Relaxed structures from a DFT study of Ge on Te's site in ZnTe (F-43m)

They can include metastable forms and reference structures, such as a clean host or a free molecule. Learned potentials proposed many of the starting structures, and made any amorphous part.

A periodic cell (GeTe26Zn27, charge +2), relaxed in r2SCAN+rVV10 with forces of up to 0.15 eV/Å left:
54
Lattice="9.1221 0 -9.1221 0 9.1221 -9.1221 9.1221 9.1221 0" pbc="T T T"
Ge 10.755 10.047 -16.84
Te 16.758 16.77 -16.752
Te 13.736 13.702 -16.652
Zn 12.267 9.251 -15.121
Te 10.671 7.646 -13.706
Te 7.573 10.585 -13.655
Te 10.707 13.668 -13.656
Te 16.755 13.752 -13.698
Te 13.691 16.734 -13.687
Te 13.755 10.666 -13.621
Zn 6.088 6.112 -12.159
Zn 9.17 9.131 -12.121
Zn 6.041 12.139 -12.128
Zn 12.197 12.153 -12.089
Te 10.582 4.567 -10.676
Te 16.68 10.651 -10.703
Te 10.612 16.693 -10.675
Te 7.606 7.613 -10.64
Te 13.675 7.576 -10.635
Te 4.503 10.558 -10.598
Te 10.66 10.644 -10.619
Te 7.584 13.632 -10.634
Te 13.679 13.735 -10.623
Zn 18.199 9.211 -9.25
Zn 3.014 6.1 -9.104
Zn 9.13 6.128 -9.109
Zn 6.123 9.115 -9.07
Zn 12.167 9.111 -9.124
Zn 15.147 12.14 -9.149
Zn 9.13 12.161 -9.107
Zn 6.119 15.22 -9.137
Te 7.566 4.554 -7.661
Te 4.553 7.603 -7.58
Te 10.643 7.601 -7.6
Te 7.615 10.639 -7.583
Te 13.664 10.638 -7.62
Te 10.642 13.68 -7.603
Zn 0.036 6.122 -6.111
Zn 12.157 6.131 -6.082
Zn 9.112 9.104 -6.08
Zn 15.173 9.13 -6.13
Zn 12.143 12.151 -6.096
Zn 6.052 6.051 -6.048
Zn 6.16 12.162 -6.045
Zn 8.803 3.365 -5.758
Te 4.537 4.507 -4.552
Te 7.598 7.563 -4.577
Te 10.618 10.631 -4.582
Zn 3.056 6.09 -3.067
Zn 12.105 9.104 -3.092
Zn 9.102 12.153 -3.105
Zn 9.078 6.038 -3.045
Zn 6.086 9.04 -3.039
Zn 3.33 3.388 -0.264

A periodic cell (GeTe26Zn27, charge +1, net moment 1 μB), relaxed in r2SCAN+rVV10:
54
Lattice="9.1221 0 -9.1221 0 9.1221 -9.1221 9.1221 9.1221 0" pbc="T T T"
Zn 12.12 12.154 -18.198
Ge 10.9 10.311 -16.96
Te 13.691 13.65 -16.717
Te 16.757 16.737 -16.737
Zn 9.135 6.097 -15.204
Zn 12.15 9.229 -15.203
Te 10.674 7.595 -13.688
Te 7.592 10.571 -13.655
Te 13.729 10.611 -13.659
Te 10.716 13.667 -13.659
Te 16.734 13.686 -13.692
Te 13.695 16.709 -13.687
Zn 6.096 6.075 -12.168
Zn 9.179 9.094 -12.129
Zn 12.211 12.112 -12.129
Zn 6.069 12.172 -12.126
Zn 9.131 15.202 -12.149
Te 16.711 10.618 -10.676
Te 10.641 4.526 -10.638
Te 7.607 7.588 -10.644
Te 13.694 7.567 -10.624
Te 4.528 10.595 -10.603
Te 10.661 10.624 -10.621
Te 7.62 13.653 -10.632
Te 13.691 13.685 -10.64
Te 10.643 16.724 -10.631
Zn 15.18 12.119 -9.153
Zn 9.151 0.121 -9.119
Zn 3.045 6.081 -9.12
Zn 9.16 6.105 -9.14
Zn 6.105 9.104 -9.102
Zn 12.182 9.108 -9.112
Zn 9.142 12.15 -9.1
Zn 6.115 15.203 -9.118
Te 7.597 4.54 -7.66
Te 4.554 7.6 -7.592
Te 10.65 7.595 -7.596
Te 7.608 10.628 -7.596
Te 13.679 10.631 -7.595
Te 10.648 13.681 -7.598
Zn 6.084 6.08 -6.073
Zn 12.193 6.097 -6.11
Zn 9.133 9.128 -6.079
Zn 15.19 9.096 -6.117
Zn 6.1 12.154 -6.067
Zn 12.155 12.161 -6.082
Zn 8.857 3.314 -5.792
Te 4.571 4.528 -4.559
Te 7.627 7.568 -4.569
Te 10.647 10.631 -4.558
Zn 12.154 9.101 -3.058
Zn 9.116 12.159 -3.054
Zn 3.069 6.072 -3.034
Zn 6.095 9.072 -3.04
